Monoclinic ScTaMo4 from first principles

This crystal was built from ScWMo4 (C2/m) by replacing W by Ta.

VASP relaxed the cell in r2SCAN, with PBE PAW potentials (Sc_sv, Mo_sv, Ta_pv), a 500 eV cutoff, Gaussian smearing of 0.1 eV. A copy was also relaxed with PBEsol (VASP) and the machine-learned potential PET-OMat-S.

Computing times, on virtual CPUs of a shared Intel Xeon server
Method | k-points | One run
r2SCAN (VASP) | 12×12×6 | not given
r2SCAN (GPAW) | 12×12×6 | 9.4 min on 8 CPUs
PBEsol (VASP) | 12×12×6 | not given
OFR2 (VASP) | 12×12×6 | not given
PET-OMat-S | n/a | under 1 s on 1 CPU
One run is the wall time to compute the 6-atom cell from scratch, at fixed geometry with those k-points, plus any analysis of its bands, orbitals and charges, which differs between methods.

The density of states is a broadened average over interpolated bands, and can be 20% or more from the value at the Fermi level itself.

The crystal is monoclinic (C2/m). Its primitive cell in fractional coordinates:
a, b, c = 5.423, 5.423, 6.407 Å; α, β, γ = 107.12°, 107.12°, 34.13°
Sc 0 0 0
Mo 0.3223 0.3223 0.1653
Mo 0.6777 0.6777 0.8347
Mo 0.3232 0.3232 0.6569
Mo 0.6768 0.6768 0.3431
Ta 0 0 0.5

Formation energy (eV/atom): r2SCAN gives −0.040, PBEsol gives −0.050, PET-OMat-S gives −0.037
Volume per atom (Å³): r2SCAN gives 16.76, PBEsol gives 16.33, PET-OMat-S gives 16.84
Bulk modulus (GPa): PET-OMat-S gives 183
Density of states at E_F (states/eV per atom): r2SCAN gives 0.71, PBEsol gives 0.73

It has no band gap in r2SCAN.

At 0 K, PET-OMat-S finds no imaginary vibration in a supercell of 48 atoms.